Computed properties of CuTePSe (R3m)

CuTePSe was modelled from CuTeAsSe (R3m) by replacing As by P.

VASP relaxed the cell in HSE06, with PBE PAW potentials (P, Cu, Se, Te_GW), a 500 eV cutoff, Gaussian smearing of 0.02 eV, 25% exact exchange screened at 0.2 1/Å, and energies, forces and stresses corrected to twice the k-points along each axis by r2SCAN's change. That geometry also served for r2SCAN+D3(BJ) (GPAW). A copy was also relaxed with r2SCAN (VASP) and the machine-learned potential PET-MAD-S 1.6.

Computing times, on virtual CPUs of a shared Intel Xeon server
Method | k-points | One run
HSE06 (VASP) | 4×4×4 | not given
r2SCAN (VASP) | 7×7×7 | not given
r2SCAN+D3(BJ) (GPAW) | 7×7×7 | 4.6 min on 2 CPUs
mBEEF (VASP) | 7×7×7 | not given
PET-MAD-S 1.6 | n/a | under 1 s on 1 CPU
One run is the wall time to compute the 4-atom cell from scratch, at fixed geometry with those k-points, plus any analysis of its bands, orbitals and charges, which differs between methods. Semilocal runs correct the energies, forces and stresses of HSE06 (VASP) for a coarse k-mesh, and a single run's time leaves them out.

A machine-learned potential finds that this structure, once disturbed, distorts and gains at least 28 meV per atom. Spin-orbit coupling is left out of the properties listed below, though the crystal holds Te. The formation energy's elemental references include orthorhombic P. The HSE06 k-mesh is coarse, which can put its gap about 0.05 eV off.

The crystal is trigonal (R3m). Its primitive cell in fractional coordinates:
a, b, c = 4.344, 4.344, 6.453 Å; α, β, γ = 109.67°, 109.67°, 60°
Cu 0.9999 0.9999 0.9996
P 0.506 0.506 0.5181
Se 0.8623 0.8623 0.5868
Te 0.3688 0.3688 0.1063

Cu has 1 Se at 2.45 and 3 Te at 2.59 Å.

At 0 K, PET-MAD-S 1.6 finds it unstable, with imaginary vibration at the zone centre (down to 99i cm⁻¹). In HSE06 it is unstable against its elements.

Method | Band gap (eV) | Formation energy (eV/atom) | Volume per atom (Å³)
HSE06 | 0.27 | 0.062 | 24.29
r2SCAN | 0.15 | 0.085 | 24.22
PET-MAD-S 1.6 | n/a | 0.115 | 24.33
r2SCAN+D3(BJ) | 0.17 | n/a | n/a

The HSE06 gap is so narrow that the bands may be crossed or inverted.